Relaxed structures: AlB3N4

A uniaxial stress strained AlB3N4 along [100]. Positive strain is tensile. Indices refer to the conventional cell of the ordered crystal (Pm). The atoms and the rest of the lattice relaxed, so that the only stress is the imposed one.

AlB3N4 (Pm), -2% uniaxial strain along [100], relaxed in rev-vdW-DF2 (VASP):
{"group": "Pm", "cell": {"a": 4.382, "b": 2.637, "c": 5.206, "beta": 95.48}, "sites": [["Al", "1a", 0.4711, 0, 0.416], ["B", "1a", 0.982, 0, 0.0123], ["B", "1b", 0.017, 0.5, 0.5484], ["B", "1b", 0.4697, 0.5, 0.9203], ["N", "1a", 0.3315, 0, 0.0502], ["N", "1a", 0.8878, 0, 0.4648], ["N", "1b", 0.3502, 0.5, 0.6266], ["N", "1b", 0.8258, 0.5, 0.9668]]}

AlB3N4 (Pm), -1% uniaxial strain along [100], relaxed in rev-vdW-DF2 (VASP):
{"group": "Pm", "cell": {"a": 4.427, "b": 2.634, "c": 5.217, "beta": 96.48}, "sites": [["Al", "1a", 0.474, 0, 0.4165], ["B", "1a", 0.9805, 0, 0.0096], ["B", "1b", 0.0204, 0.5, 0.5447], ["B", "1b", 0.4686, 0.5, 0.9211], ["N", "1a", 0.3294, 0, 0.0487], ["N", "1a", 0.8875, 0, 0.4691], ["N", "1b", 0.3515, 0.5, 0.6244], ["N", "1b", 0.8233, 0.5, 0.9713]]}

AlB3N4 (Pm), +1% uniaxial strain along [100], relaxed in rev-vdW-DF2 (VASP):
{"group": "Pm", "cell": {"a": 4.516, "b": 2.628, "c": 5.224, "beta": 98.38}, "sites": [["Al", "1a", 0.4791, 0, 0.418], ["B", "1a", 0.9779, 0, 0.0053], ["B", "1b", 0.0252, 0.5, 0.5394], ["B", "1b", 0.4667, 0.5, 0.9219], ["N", "1a", 0.3265, 0, 0.0461], ["N", "1a", 0.8869, 0, 0.477], ["N", "1b", 0.3529, 0.5, 0.6201], ["N", "1b", 0.8199, 0.5, 0.9777]]}

AlB3N4 (Pm), +2% uniaxial strain along [100], relaxed in rev-vdW-DF2 (VASP):
{"group": "Pm", "cell": {"a": 4.561, "b": 2.626, "c": 5.224, "beta": 99.31}, "sites": [["Al", "1a", 0.4812, 0, 0.4188], ["B", "1a", 0.9769, 0, 0.0032], ["B", "1b", 0.0268, 0.5, 0.5374], ["B", "1b", 0.466, 0.5, 0.9221], ["N", "1a", 0.3257, 0, 0.0447], ["N", "1a", 0.8866, 0, 0.4811], ["N", "1b", 0.3532, 0.5, 0.6179], ["N", "1b", 0.819, 0.5, 0.9802]]}

AlB3N4 (Pm), +2% uniaxial strain along [100], other dimensions held, relaxed in rev-vdW-DF2 (VASP):
{"group": "Pm", "cell": {"a": 4.561, "b": 2.631, "c": 5.223, "beta": 97.56}, "sites": [["Al", "1a", 0.4837, 0, 0.4174], ["B", "1a", 0.9755, 0, 0.0071], ["B", "1b", 0.0276, 0.5, 0.5394], ["B", "1b", 0.4645, 0.5, 0.921], ["N", "1a", 0.3242, 0, 0.0464], ["N", "1a", 0.8895, 0, 0.4775], ["N", "1b", 0.3528, 0.5, 0.6189], ["N", "1b", 0.8175, 0.5, 0.9777]]}
